Relaxed structures from a DFT study of Cr on Zn's site in ZnO (P63mc)

They can include metastable forms and reference structures, such as a clean host or a free molecule. Learned potentials proposed many of the starting structures, and made any amorphous part.

A periodic cell (CrO70Zn69, charge +3, atomic moments summing to 0.9 μB), relaxed in r2SCAN:
140
Lattice="9.7064 5.604 -5.2116 3.2355 11.208 5.2116 11.3242 -2.802 5.2116" pbc="T T T"
O 9.705 7.479 -3.453
O 8.105 4.679 -3.257
O 11.314 4.68 -3.258
Zn 6.476 3.729 -2.625
Zn 9.712 3.721 -2.601
Zn 8.048 6.513 -2.604
Zn 11.369 6.513 -2.6
O 6.478 3.74 -0.65
O 16.198 3.732 -0.653
O 8.111 6.549 -0.661
O 14.552 6.535 -0.652
O 11.317 6.551 -0.659
O 9.716 9.326 -0.657
O 11.324 12.132 -0.651
O 1.467 1.012 -0.597
O 9.713 3.745 -0.632
O 12.94 3.741 -0.64
O 12.951 9.341 -0.638
Zn 3.279 1.905 -0.012
Zn 6.467 1.875 -0.023
Zn 9.698 1.879 -0.014
Zn 12.942 1.876 -0.013
Zn 4.866 4.676 -0.018
Zn 8.091 4.676 -0.011
Zn 11.328 4.681 -0.001
Zn 14.562 4.668 -0.026
Zn 17.743 4.7 0.004
Zn 6.478 7.469 -0.009
Zn 9.713 7.476 0.016
Zn 12.946 7.478 -0.004
Zn 16.161 7.472 -0.021
Zn 8.1 10.27 0
Zn 11.335 10.271 -0.004
Zn 14.57 10.278 -0.013
Zn 12.938 13.06 -0.021
O 3.216 1.875 1.944
O 16.196 1.875 1.949
O 1.616 4.65 1.947
O 4.84 -0.931 1.966
O 6.458 1.871 1.953
O 9.705 1.873 1.982
O 12.947 1.875 1.98
O 4.853 4.668 1.955
O 8.09 4.675 1.961
O 11.332 4.682 1.968
O 14.571 4.676 1.953
O 17.811 4.678 1.957
O 6.476 7.468 1.962
O 9.71 7.473 1.979
O 12.945 7.474 1.968
O 16.18 7.469 1.958
O 19.414 7.462 1.954
O 8.101 10.272 1.969
O 11.328 10.272 1.969
O 14.563 10.275 1.971
O 17.793 10.268 1.958
O 9.717 13.077 1.955
O 12.941 13.078 1.959
O 16.17 13.079 1.958
Zn 11.327 0.946 2.503
Zn 4.848 0.935 2.585
Zn 8.072 0.945 2.575
Zn 14.584 0.946 2.569
Zn 3.249 3.742 2.607
Zn 6.474 3.74 2.585
Zn 16.176 3.736 2.59
Zn 9.712 3.754 2.58
Zn 12.954 3.755 2.584
Zn 4.859 6.535 2.586
Zn 8.09 6.537 2.598
Zn 11.333 6.546 2.608
Zn 14.563 6.54 2.596
Zn 17.786 6.547 2.612
Zn 21.031 6.598 2.615
Zn 6.488 9.332 2.579
Zn 9.718 9.341 2.607
Zn 12.947 9.34 2.599
Zn 16.18 9.336 2.593
Zn 19.402 9.345 2.598
Zn 8.11 12.141 2.581
Zn 11.33 12.138 2.595
Zn 14.559 12.143 2.593
Zn 17.781 12.134 2.589
Zn 16.175 14.934 2.597
O 14.559 0.932 4.549
O 9.85 -1.789 4.623
O 11.322 0.767 4.615
O 8.091 0.928 4.558
O 6.477 3.732 4.563
O 9.721 3.723 4.562
O 12.932 3.72 4.564
O 16.187 3.737 4.562
O 4.856 6.541 4.564
O 8.089 6.537 4.573
O 11.327 6.538 4.585
O 14.562 6.534 4.577
O 17.807 6.536 4.58
O 3.235 9.342 4.557
O 9.707 9.343 4.585
O 12.94 9.34 4.586
O 16.184 9.332 4.581
O 19.418 9.332 4.572
O 6.468 9.356 4.562
O 8.066 12.139 4.563
O 11.32 12.145 4.578
O 17.787 12.138 4.572
O 14.555 12.152 4.581
O 21.038 12.154 4.559
Cr 11.323 -0.934 5.178
Zn 9.644 1.901 5.211
Zn 12.999 1.891 5.204
Zn 8.089 4.67 5.191
Zn 11.325 4.673 5.203
Zn 14.566 4.665 5.189
Zn 6.472 7.47 5.191
Zn 9.704 7.47 5.201
Zn 12.948 7.469 5.199
Zn 16.183 7.46 5.197
Zn 4.851 10.202 5.209
Zn 8.09 10.273 5.202
Zn 11.325 10.28 5.198
Zn 14.565 10.276 5.166
Zn 17.805 10.269 5.196
Zn 21.035 10.269 5.186
Zn 22.649 13.01 5.211
Zn 19.406 13.068 5.184
O 11.32 4.656 7.178
O 14.558 4.656 7.165
O 9.694 7.465 7.179
O 12.941 7.469 7.196
O 16.181 7.468 7.193
O 11.32 10.275 7.196
O 14.559 10.276 7.183
O 17.802 10.274 7.19
Zn 12.934 9.335 7.717
Zn 16.187 9.336 7.715
Zn 12.943 3.731 7.798
Zn 11.311 6.527 7.787
Zn 14.561 6.515 7.786
Zn 9.691 9.332 7.787

A periodic cell (CrO36Zn35, charge +3, net moment 1 μB), relaxed in HSE06:
72
Lattice="9.7064 0 0 4.8532 8.406 0 0 0 10.4233" pbc="T T T"
Zn 3.335 1.933 0.032
Zn 6.394 1.931 0.027
Cr 9.71 1.868 0.007
Zn 8 4.731 0.027
Zn 11.432 4.721 0.032
Zn 6.481 7.361 0.026
Zn 12.959 7.37 0.027
Zn 9.722 7.479 0.027
O 9.705 1.863 1.708
O 3.23 1.872 1.967
O 6.478 1.872 1.964
O 4.857 4.67 1.957
O 8.094 4.665 1.956
O 11.327 4.659 1.966
O 6.472 7.474 1.956
O 9.712 7.473 1.985
O 12.951 7.472 1.963
Zn 4.851 0.927 2.627
Zn 3.254 3.744 2.634
Zn 6.46 3.745 2.63
Zn 4.858 6.52 2.629
Zn 8.101 6.542 2.627
Zn 11.32 6.535 2.627
Zn 1.729 0.866 2.654
Zn 7.959 0.856 2.667
Zn 9.706 3.862 2.654
O 1.615 0.938 4.577
O 4.858 0.941 4.587
O 8.095 0.935 4.585
O 3.239 3.736 4.592
O 6.481 3.737 4.588
O 9.71 3.729 4.577
O 4.861 6.544 4.587
O 8.093 6.538 4.586
O 11.334 6.536 4.587
Zn 3.253 1.879 5.214
Zn 6.458 1.882 5.216
Zn 9.71 1.868 5.187
Zn 4.86 4.672 5.203
Zn 8.081 4.68 5.213
Zn 11.344 4.677 5.214
Zn 6.478 7.457 5.213
Zn 9.715 7.475 5.203
Zn 12.95 7.451 5.216
O 3.231 1.862 7.211
O 6.476 1.865 7.216
O 9.703 1.862 7.195
O 4.856 4.668 7.183
O 8.098 4.668 7.21
O 11.319 4.664 7.211
O 6.476 7.476 7.21
O 9.713 7.473 7.183
O 12.945 7.472 7.215
Zn 1.623 0.928 7.677
Zn 8.08 0.925 7.662
Zn 9.707 3.737 7.677
Zn 4.852 0.918 7.792
Zn 3.249 3.741 7.786
Zn 6.462 3.744 7.787
Zn 4.859 6.521 7.786
Zn 8.107 6.545 7.784
Zn 11.313 6.54 7.792
O 4.862 0.934 9.792
O 3.242 3.738 9.778
O 6.492 3.739 9.777
O 8.11 6.548 9.784
O 11.33 6.543 9.792
O 4.868 6.553 9.777
O 1.423 1.095 9.867
O 8.296 1.055 9.917
O 9.748 3.482 9.863
Zn 4.865 4.675 10.413

A periodic cell (CrO36Zn35, charge +2, net moment 2 μB), relaxed in HSE06:
72
Lattice="9.7064 0 0 4.8532 8.406 0 0 0 10.4233" pbc="T T T"
Zn 3.292 1.906 0.023
Zn 6.429 1.904 0.022
Zn 4.861 4.673 0.002
Zn 8.04 4.701 0.023
Zn 11.387 4.699 0.023
Zn 6.475 7.412 0.022
Zn 12.953 7.413 0.022
Zn 9.713 7.475 0.028
O 9.709 1.868 1.776
O 3.232 1.869 1.973
O 6.482 1.87 1.973
O 4.857 4.669 1.974
O 8.096 4.663 1.972
O 11.326 4.662 1.972
O 6.472 7.478 1.973
O 9.711 7.472 1.991
O 12.951 7.477 1.974
Zn 1.676 0.902 2.639
Zn 4.857 0.932 2.631
Zn 8.034 0.9 2.643
Zn 3.248 3.741 2.634
Zn 6.466 3.741 2.633
Zn 9.71 3.797 2.64
Zn 4.858 6.527 2.632
Zn 8.095 6.537 2.632
Zn 11.326 6.537 2.631
O 1.614 0.941 4.583
O 4.861 0.941 4.598
O 8.104 0.94 4.586
O 3.24 3.736 4.6
O 6.482 3.737 4.599
O 9.713 3.726 4.583
O 4.862 6.545 4.598
O 8.093 6.538 4.599
O 11.336 6.538 4.598
Zn 3.248 1.874 5.218
Zn 6.473 1.876 5.22
Zn 9.714 1.87 5.219
Zn 4.861 4.673 5.211
Zn 8.092 4.675 5.22
Zn 11.337 4.675 5.218
Zn 6.479 7.469 5.22
Zn 9.715 7.476 5.209
Zn 12.951 7.466 5.22
O 3.23 1.861 7.213
O 6.482 1.862 7.215
O 9.708 1.866 7.216
O 4.856 4.668 7.193
O 8.102 4.665 7.215
O 11.318 4.664 7.213
O 6.476 7.48 7.216
O 9.711 7.472 7.191
O 12.945 7.479 7.215
Zn 1.625 0.93 7.757
Zn 4.854 0.923 7.804
Zn 8.086 0.928 7.756
Zn 3.245 3.739 7.804
Zn 6.466 3.74 7.805
Zn 9.71 3.739 7.76
Zn 4.857 6.527 7.805
Zn 8.102 6.541 7.804
Zn 11.318 6.54 7.804
O 4.859 0.935 9.802
O 3.237 3.735 9.792
O 6.485 3.735 9.793
O 4.861 6.548 9.793
O 8.098 6.541 9.8
O 11.329 6.541 9.802
O 1.469 1.029 9.87
O 8.248 1.024 9.873
O 9.716 3.555 9.869
Cr 9.711 1.868 10.42

A periodic cell (CrO36Zn35, charge +1, net moment 3 μB), relaxed in HSE06:
72
Lattice="9.7064 0 0 4.8532 8.406 0 0 0 10.4233" pbc="T T T"
Zn 3.281 1.85 0.01
Zn 6.485 1.887 0.013
Zn 4.829 4.653 0.003
Zn 8.039 4.694 0.028
Zn 11.339 4.705 0.014
Zn 6.482 7.404 0.023
Zn 9.718 7.472 0.015
Zn 12.965 7.463 0.012
O 9.727 1.893 1.833
O 3.231 1.865 1.978
O 6.485 1.872 1.98
O 4.842 4.666 1.979
O 8.078 4.675 1.992
O 11.318 4.675 1.979
O 6.466 7.471 1.99
O 9.708 7.475 1.987
O 12.951 7.49 1.978
Zn 1.634 0.92 2.622
Zn 4.861 0.937 2.619
Zn 8.092 0.941 2.612
Zn 3.229 3.736 2.623
Zn 6.457 3.74 2.628
Zn 9.698 3.765 2.621
Zn 4.847 6.528 2.622
Zn 8.091 6.545 2.63
Zn 11.331 6.548 2.623
O 1.613 0.942 4.586
O 4.863 0.941 4.593
O 8.114 0.949 4.58
O 3.232 3.735 4.596
O 6.471 3.737 4.6
O 9.71 3.729 4.587
O 4.854 6.539 4.594
O 8.095 6.543 4.6
O 11.335 6.545 4.597
Zn 3.245 1.87 5.216
Zn 6.482 1.872 5.215
Zn 9.718 1.878 5.244
Zn 4.852 4.671 5.217
Zn 8.088 4.675 5.212
Zn 11.328 4.678 5.217
Zn 6.473 7.468 5.209
Zn 9.715 7.478 5.214
Zn 12.951 7.481 5.216
O 3.24 1.856 7.204
O 6.489 1.864 7.203
O 9.73 1.875 7.246
O 4.845 4.66 7.198
O 8.089 4.664 7.197
O 11.316 4.669 7.207
O 6.474 7.459 7.193
O 9.711 7.47 7.194
O 12.951 7.48 7.205
Zn 1.648 0.9 7.802
Zn 4.867 0.925 7.813
Zn 8.094 0.93 7.796
Zn 3.231 3.729 7.817
Zn 6.465 3.737 7.816
Zn 9.699 3.762 7.812
Zn 4.856 6.523 7.816
Zn 8.098 6.534 7.814
Zn 11.327 6.544 7.814
O 1.602 0.889 9.834
O 4.891 0.934 9.801
O 8.204 0.995 9.835
O 3.202 3.708 9.803
O 6.46 3.738 9.799
O 4.855 6.524 9.799
O 8.107 6.535 9.798
O 11.345 6.556 9.801
O 9.665 3.708 9.86
Cr 9.752 1.887 10.378

A periodic cell (CrO36Zn35, net moment 4 μB), relaxed in HSE06:
72
Lattice="9.7064 0 0 4.8532 8.406 0 0 0 10.4233" pbc="T T T"
Zn 3.276 1.848 -0.001
Zn 6.478 1.884 0.004
Zn 8.035 4.701 0.022
Zn 11.337 4.704 0.008
Zn 6.48 7.399 0.013
Zn 9.716 7.472 0.008
Zn 12.963 7.46 0.003
O 9.723 1.894 1.83
O 3.233 1.865 1.967
O 6.488 1.873 1.97
O 4.845 4.665 1.969
O 8.077 4.676 1.987
O 11.323 4.676 1.974
O 6.465 7.471 1.98
O 9.712 7.476 1.98
O 12.954 7.491 1.969
Zn 1.635 0.921 2.606
Zn 4.861 0.938 2.607
Zn 8.09 0.939 2.605
Zn 3.232 3.734 2.612
Zn 6.458 3.739 2.618
Zn 9.7 3.77 2.607
Zn 4.849 6.526 2.612
Zn 8.093 6.547 2.618
Zn 11.333 6.549 2.611
O 1.61 0.941 4.57
O 4.861 0.94 4.582
O 8.113 0.948 4.572
O 3.231 3.734 4.586
O 6.473 3.736 4.59
O 9.71 3.729 4.572
O 4.853 6.537 4.584
O 8.095 6.542 4.589
O 11.334 6.542 4.585
Zn 3.242 1.868 5.206
Zn 6.48 1.87 5.209
Zn 9.718 1.878 5.235
Zn 4.852 4.669 5.208
Zn 8.09 4.674 5.206
Zn 11.327 4.675 5.212
Zn 6.473 7.47 5.199
Zn 9.715 7.478 5.207
Zn 12.95 7.479 5.208
O 3.241 1.858 7.192
O 6.49 1.864 7.196
O 9.731 1.877 7.236
O 4.847 4.661 7.187
O 8.088 4.668 7.19
O 11.319 4.671 7.2
O 6.473 7.458 7.18
O 9.713 7.472 7.185
O 12.952 7.481 7.196
Zn 1.648 0.901 7.789
Zn 4.865 0.928 7.803
Zn 8.096 0.932 7.787
Zn 3.233 3.729 7.808
Zn 6.465 3.738 7.807
Zn 9.699 3.764 7.801
Zn 4.856 6.524 7.807
Zn 8.098 6.538 7.803
Zn 11.328 6.545 7.805
O 1.607 0.879 9.815
O 4.886 0.931 9.789
O 8.203 0.994 9.828
O 3.199 3.708 9.793
O 6.461 3.734 9.789
O 9.66 3.723 9.844
O 4.851 6.52 9.789
O 8.108 6.537 9.785
O 11.341 6.555 9.79
Cr 9.762 1.891 10.371
Zn 4.828 4.648 10.417

A periodic cell (CrO36Zn35, charge +4), relaxed in HSE06:
72
Lattice="9.7064 0 0 4.8532 8.406 0 0 0 10.4233" pbc="T T T"
Zn 6.347 1.95 0.041
Cr 9.715 1.869 0.022
Zn 3.381 1.953 0.043
Zn 11.471 4.749 0.043
Zn 7.947 4.754 0.047
Zn 6.474 7.304 0.047
Zn 12.952 7.315 0.042
Zn 9.714 7.474 0.03
O 9.71 1.868 1.653
O 4.856 4.67 1.946
O 3.233 1.872 1.959
O 6.482 1.873 1.96
O 8.091 4.663 1.962
O 11.329 4.662 1.96
O 6.468 7.474 1.961
O 9.711 7.472 1.985
O 12.953 7.475 1.96
Zn 4.857 0.922 2.631
Zn 3.259 3.747 2.639
Zn 6.452 3.747 2.64
Zn 4.856 6.513 2.639
Zn 8.104 6.544 2.634
Zn 11.318 6.543 2.631
Zn 1.813 0.823 2.703
Zn 7.899 0.822 2.706
Zn 9.71 3.959 2.705
O 1.627 0.934 4.6
O 4.861 0.939 4.582
O 8.092 0.933 4.601
O 3.242 3.738 4.587
O 6.479 3.738 4.588
O 9.713 3.742 4.602
O 4.861 6.541 4.587
O 8.095 6.54 4.584
O 11.334 6.539 4.582
Zn 3.273 1.889 5.216
Zn 6.449 1.89 5.218
Zn 9.713 1.87 5.162
Zn 4.861 4.673 5.208
Zn 8.064 4.69 5.218
Zn 11.363 4.689 5.216
Zn 6.477 7.439 5.217
Zn 12.952 7.439 5.218
Zn 9.715 7.476 5.205
O 3.241 1.867 7.213
O 6.472 1.868 7.215
O 9.71 1.867 7.188
O 4.856 4.668 7.185
O 8.091 4.671 7.215
O 11.33 4.671 7.213
O 6.475 7.468 7.214
O 9.711 7.471 7.181
O 12.946 7.467 7.215
Zn 1.634 0.925 7.577
Zn 8.079 0.924 7.579
Zn 9.71 3.75 7.575
Zn 4.857 0.912 7.786
Zn 3.254 3.743 7.779
Zn 6.458 3.744 7.78
Zn 4.857 6.518 7.78
Zn 8.111 6.547 7.785
Zn 11.31 6.547 7.786
O 4.862 0.924 9.787
O 3.232 3.732 9.773
O 6.487 3.732 9.774
O 4.859 6.549 9.774
O 8.107 6.546 9.786
O 11.322 6.545 9.787
O 1.359 1.096 9.909
O 8.357 1.092 9.908
O 9.72 3.427 9.91
Zn 4.859 4.67 10.405

A periodic cell (CrO36Zn35, charge +4), relaxed in HSE06:
72
Lattice="9.7064 0 0 4.8532 8.406 0 0 0 10.4233" pbc="T T T"
Zn 3.333 1.932 0.033
Zn 6.392 1.93 0.028
Cr 9.713 1.869 0.003
Zn 8 4.728 0.028
Zn 11.43 4.719 0.033
Zn 6.479 7.361 0.028
Zn 12.957 7.367 0.028
Zn 9.721 7.479 0.028
O 9.701 1.861 1.71
O 3.23 1.872 1.972
O 6.477 1.873 1.969
O 4.858 4.67 1.963
O 8.091 4.665 1.963
O 11.327 4.659 1.972
O 6.471 7.472 1.963
O 9.71 7.471 1.992
O 12.951 7.471 1.968
Zn 1.726 0.87 2.643
Zn 4.854 0.93 2.617
Zn 3.255 3.744 2.62
Zn 6.461 3.744 2.617
Zn 9.707 3.857 2.643
Zn 4.858 6.522 2.616
Zn 8.101 6.542 2.613
Zn 11.322 6.537 2.616
Zn 7.967 0.862 2.656
O 1.613 0.937 4.577
O 4.855 0.939 4.59
O 8.094 0.935 4.586
O 3.242 3.738 4.593
O 6.48 3.738 4.591
O 9.71 3.728 4.578
O 4.861 6.543 4.591
O 8.089 6.535 4.589
O 11.331 6.534 4.59
Zn 3.25 1.876 5.214
Zn 6.461 1.876 5.218
Zn 9.707 1.865 5.193
Zn 4.86 4.672 5.205
Zn 8.085 4.675 5.216
Zn 11.341 4.674 5.215
Zn 6.476 7.463 5.215
Zn 9.717 7.477 5.205
Zn 12.946 7.457 5.218
O 3.233 1.865 7.204
O 6.479 1.865 7.209
O 9.705 1.863 7.195
O 4.861 4.672 7.175
O 8.102 4.67 7.202
O 11.322 4.666 7.204
O 6.48 7.479 7.201
O 9.713 7.473 7.174
O 12.946 7.476 7.208
Zn 1.624 0.932 7.685
Zn 8.082 0.927 7.678
Zn 9.711 3.736 7.687
Zn 4.852 0.922 7.799
Zn 3.25 3.741 7.796
Zn 6.462 3.743 7.795
Zn 4.858 6.522 7.795
Zn 8.106 6.544 7.795
Zn 11.315 6.537 7.8
O 4.861 0.933 9.79
O 3.242 3.738 9.777
O 6.492 3.739 9.776
O 8.109 6.547 9.784
O 11.327 6.542 9.79
O 4.867 6.553 9.775
O 1.425 1.092 9.867
O 8.294 1.054 9.916
O 9.745 3.486 9.863
Zn 4.864 4.674 10.414

A periodic cell (CrO36Zn35, charge +4), relaxed in DD-RSH-CAM:
72
Lattice="9.7064 0 0 4.8532 8.406 0 0 0 10.4233" pbc="T T T"
Cr 9.708 1.868 0.009
Zn 3.372 1.952 0.048
Zn 6.354 1.95 0.045
Zn 7.955 4.744 0.05
Zn 11.466 4.741 0.048
Zn 6.47 7.315 0.049
Zn 12.956 7.321 0.046
Zn 9.714 7.474 0.024
O 9.713 1.867 1.621
O 4.857 4.669 1.946
O 3.238 1.873 1.966
O 6.478 1.873 1.966
O 8.089 4.666 1.968
O 11.332 4.665 1.967
O 6.469 7.471 1.967
O 9.711 7.472 1.986
O 12.953 7.471 1.966
Zn 4.857 0.921 2.63
Zn 3.26 3.747 2.642
Zn 6.453 3.747 2.641
Zn 4.857 6.512 2.642
Zn 8.104 6.545 2.632
Zn 11.318 6.544 2.63
Zn 1.817 0.821 2.698
Zn 7.897 0.821 2.7
Zn 9.71 3.962 2.699
O 1.633 0.93 4.6
O 4.86 0.934 4.581
O 8.086 0.93 4.6
O 3.244 3.739 4.59
O 6.475 3.739 4.59
O 9.712 3.749 4.601
O 4.859 6.537 4.59
O 8.097 6.541 4.583
O 11.33 6.541 4.581
Zn 9.713 1.87 5.133
Zn 3.277 1.891 5.217
Zn 6.444 1.891 5.218
Zn 4.86 4.672 5.22
Zn 8.059 4.692 5.218
Zn 11.367 4.692 5.217
Zn 6.476 7.433 5.217
Zn 12.95 7.434 5.218
Zn 9.715 7.475 5.218
O 3.243 1.869 7.211
O 6.472 1.87 7.212
O 9.711 1.867 7.151
O 4.857 4.669 7.195
O 8.09 4.672 7.212
O 11.331 4.671 7.211
O 6.476 7.468 7.211
O 9.711 7.471 7.194
O 12.946 7.468 7.212
Zn 1.63 0.929 7.553
Zn 8.085 0.929 7.555
Zn 9.711 3.744 7.552
Zn 4.858 0.916 7.793
Zn 3.252 3.742 7.783
Zn 6.463 3.742 7.784
Zn 4.857 6.523 7.784
Zn 8.108 6.546 7.793
Zn 11.314 6.546 7.793
O 4.861 0.931 9.797
O 3.233 3.732 9.781
O 6.485 3.733 9.781
O 4.86 6.547 9.781
O 8.101 6.543 9.796
O 11.326 6.541 9.797
O 1.336 1.107 9.916
O 8.376 1.101 9.914
O 9.718 3.403 9.916
Zn 4.859 4.67 10.403

A periodic cell (CrO36Zn35, charge +3, net moment 1 μB), relaxed in DD-RSH-CAM:
72
Lattice="9.7064 0 0 4.8532 8.406 0 0 0 10.4233" pbc="T T T"
Zn 3.326 1.931 0.032
Zn 6.398 1.93 0.03
Cr 9.719 1.873 0.001
Zn 7.999 4.726 0.029
Zn 11.426 4.714 0.031
Zn 6.476 7.363 0.029
Zn 12.96 7.373 0.03
Zn 9.72 7.478 0.023
O 9.705 1.864 1.686
O 3.233 1.872 1.968
O 6.476 1.873 1.968
O 4.858 4.67 1.958
O 8.091 4.666 1.961
O 11.329 4.662 1.967
O 6.471 7.472 1.96
O 9.712 7.473 1.987
O 12.951 7.47 1.968
Zn 1.732 0.866 2.645
Zn 4.852 0.926 2.626
Zn 3.254 3.744 2.634
Zn 6.46 3.745 2.633
Zn 9.707 3.864 2.646
Zn 4.858 6.519 2.632
Zn 8.101 6.542 2.626
Zn 11.319 6.537 2.626
Zn 7.96 0.857 2.659
O 1.62 0.935 4.573
O 4.858 0.937 4.587
O 8.092 0.934 4.583
O 3.24 3.736 4.593
O 6.479 3.737 4.591
O 9.71 3.733 4.573
O 4.86 6.541 4.591
O 8.094 6.539 4.586
O 11.331 6.537 4.587
Zn 3.255 1.879 5.213
Zn 6.456 1.882 5.215
Zn 9.712 1.869 5.167
Zn 4.859 4.672 5.212
Zn 8.079 4.681 5.213
Zn 11.345 4.679 5.213
Zn 12.948 7.449 5.214
Zn 6.477 7.455 5.213
Zn 9.714 7.474 5.212
O 3.232 1.864 7.21
O 6.477 1.866 7.214
O 9.704 1.863 7.173
O 4.857 4.669 7.191
O 8.099 4.667 7.21
O 11.321 4.665 7.21
O 6.476 7.477 7.21
O 9.713 7.473 7.193
O 12.945 7.474 7.213
Zn 8.085 0.929 7.647
Zn 1.62 0.932 7.666
Zn 9.709 3.733 7.667
Zn 4.853 0.922 7.797
Zn 3.248 3.74 7.789
Zn 6.465 3.743 7.79
Zn 4.859 6.525 7.789
Zn 8.105 6.544 7.789
Zn 11.316 6.539 7.796
O 4.861 0.937 9.799
O 3.242 3.737 9.783
O 6.489 3.738 9.783
O 8.105 6.545 9.792
O 11.332 6.54 9.798
O 4.865 6.55 9.783
O 1.406 1.099 9.871
O 8.318 1.067 9.93
O 9.743 3.466 9.868
Zn 4.862 4.673 10.411

A periodic cell (CrO36Zn35, charge +2, net moment 2 μB), relaxed in DD-RSH-CAM:
72
Lattice="9.7064 0 0 4.8532 8.406 0 0 0 10.4233" pbc="T T T"
Zn 3.293 1.908 0.027
Zn 6.427 1.907 0.026
Cr 9.711 1.868 0.005
Zn 4.86 4.672 0.003
Zn 8.037 4.699 0.027
Zn 11.39 4.697 0.027
Zn 6.472 7.41 0.026
Zn 12.955 7.411 0.026
Zn 9.714 7.474 0.027
O 9.71 1.868 1.776
O 3.235 1.87 1.977
O 6.48 1.87 1.977
O 4.857 4.67 1.976
O 8.093 4.665 1.976
O 11.328 4.664 1.977
O 6.472 7.474 1.976
O 9.711 7.471 1.993
O 12.95 7.474 1.977
Zn 1.681 0.898 2.632
Zn 4.857 0.93 2.628
Zn 8.031 0.898 2.634
Zn 3.249 3.741 2.631
Zn 6.465 3.741 2.631
Zn 9.71 3.804 2.632
Zn 4.857 6.526 2.631
Zn 8.096 6.539 2.629
Zn 11.325 6.539 2.628
O 1.615 0.941 4.578
O 4.86 0.94 4.597
O 8.104 0.941 4.579
O 3.239 3.736 4.599
O 6.482 3.737 4.599
O 9.713 3.727 4.578
O 4.861 6.544 4.599
O 8.094 6.538 4.598
O 11.334 6.538 4.597
Zn 3.248 1.874 5.218
Zn 6.473 1.875 5.219
Zn 9.713 1.87 5.212
Zn 4.861 4.672 5.214
Zn 8.091 4.675 5.219
Zn 11.337 4.675 5.219
Zn 6.478 7.468 5.219
Zn 9.715 7.475 5.214
Zn 12.95 7.467 5.219
O 3.231 1.862 7.215
O 6.482 1.863 7.216
O 9.71 1.867 7.21
O 4.857 4.669 7.197
O 8.102 4.665 7.217
O 11.319 4.665 7.215
O 6.476 7.481 7.216
O 9.71 7.472 7.198
O 12.945 7.48 7.216
Zn 1.623 0.932 7.748
Zn 8.09 0.931 7.745
Zn 9.71 3.736 7.749
Zn 4.856 0.925 7.805
Zn 3.246 3.739 7.805
Zn 6.467 3.74 7.806
Zn 4.857 6.528 7.806
Zn 8.1 6.541 7.805
Zn 11.32 6.541 7.805
O 4.86 0.935 9.804
O 3.237 3.735 9.794
O 6.484 3.735 9.795
O 4.861 6.546 9.796
O 8.098 6.541 9.803
O 11.33 6.54 9.804
O 1.464 1.032 9.871
O 8.254 1.028 9.871
O 9.716 3.55 9.869

A periodic cell (CrO36Zn35, charge +1, net moment 3 μB), relaxed in DD-RSH-CAM:
72
Lattice="9.7064 0 0 4.8532 8.406 0 0 0 10.4233" pbc="T T T"
Zn 3.283 1.857 0.014
Zn 6.473 1.891 0.017
Zn 4.832 4.659 0.003
Zn 8.039 4.696 0.029
Zn 11.339 4.702 0.015
Zn 6.483 7.407 0.025
Zn 9.717 7.473 0.014
Zn 12.961 7.464 0.014
O 9.721 1.882 1.833
O 3.235 1.864 1.983
O 6.484 1.872 1.985
O 4.842 4.667 1.98
O 8.08 4.67 1.995
O 11.319 4.673 1.982
O 6.468 7.467 1.993
O 9.71 7.474 1.987
O 12.949 7.486 1.981
Zn 1.638 0.918 2.615
Zn 4.862 0.934 2.619
Zn 8.087 0.936 2.614
Zn 3.231 3.735 2.619
Zn 6.456 3.741 2.624
Zn 9.701 3.761 2.615
Zn 4.849 6.527 2.621
Zn 8.095 6.542 2.625
Zn 11.329 6.546 2.62
O 1.612 0.942 4.583
O 4.864 0.94 4.595
O 8.116 0.949 4.584
O 3.232 3.735 4.595
O 6.472 3.739 4.598
O 9.71 3.726 4.584
O 4.855 6.539 4.595
O 8.096 6.541 4.598
O 11.334 6.544 4.596
Zn 3.245 1.87 5.213
Zn 6.481 1.873 5.214
Zn 9.72 1.876 5.247
Zn 4.851 4.67 5.218
Zn 8.089 4.674 5.211
Zn 11.328 4.676 5.215
Zn 6.474 7.469 5.209
Zn 9.714 7.477 5.216
Zn 12.951 7.479 5.215
O 3.242 1.857 7.203
O 6.488 1.864 7.204
O 4.845 4.662 7.2
O 8.088 4.666 7.199
O 11.318 4.671 7.207
O 6.473 7.461 7.195
O 9.712 7.47 7.198
O 12.95 7.483 7.206
O 9.728 1.873 7.254
Zn 1.65 0.903 7.799
Zn 4.866 0.928 7.812
Zn 8.092 0.932 7.797
Zn 3.231 3.728 7.816
Zn 6.464 3.738 7.815
Zn 9.699 3.763 7.801
Zn 4.855 6.526 7.816
Zn 8.096 6.536 7.811
Zn 11.329 6.544 7.812
O 1.611 0.89 9.835
O 4.886 0.933 9.801
O 8.195 1.004 9.845
O 3.207 3.716 9.804
O 6.461 3.739 9.8
O 4.853 6.531 9.802
O 8.107 6.535 9.798
O 11.342 6.553 9.801
O 9.659 3.708 9.851
Cr 9.761 1.887 10.378
